Sn2AsBr (Amm2)

This crystal was built from Pb2AsBr (Amm2; itself made from SnSe by substitution) by replacing Pb by Sn.

VASP relaxed the cell in rev-vdW-DF2, with PBE PAW potentials (As, Br, Sn_d), a 450 eV cutoff, Gaussian smearing of 0.1 eV.

Computing times, on virtual CPUs of a shared server
Method | k-points | One run
rev-vdW-DF2 (VASP) | 8×9×9 | 3.4 min on 1 CPU
rSCAN (VASP) | 8×9×9 | 7 min on 1 CPU
One run is the wall time to compute the 4-atom cell from scratch, at fixed geometry with those k-points, plus any analysis of its bands, orbitals and charges, which differs between methods.

A machine-learned potential finds that this structure, once disturbed, distorts and gains at least 15 meV per atom. The density of states is a broadened average over interpolated bands, and can be 20% or more from the value at the Fermi level itself. The formation energy's elemental references include the Br2 molecule.

The crystal is orthorhombic (Amm2). Its primitive cell in extended XYZ format, in Å:
4
Lattice="4.2556 0 0 0 2.1709 6.0091 0 -2.1709 6.0091" pbc="T T T"
As 2.128 0 4.242
Br 0 0 7.541
Sn 0 0 10.65
Sn 2.128 0 1.603

Property | rev-vdW-DF2
Formation energy (eV/atom) | −0.265
Volume per atom (Å³) | 27.76
Density of states at E_F (states/eV per atom) | 0.14

It has no band gap in rev-vdW-DF2, and the states at the Fermi level are mainly Sn p and As p. Local-orbital optB88-vdW in the program CP2K disagrees on the volume per atom, giving 30.41 Å³.

At 0 K, local-orbital optB88-vdW in the program CP2K finds it unstable, with imaginary vibration at the zone centre (down to 74i cm⁻¹).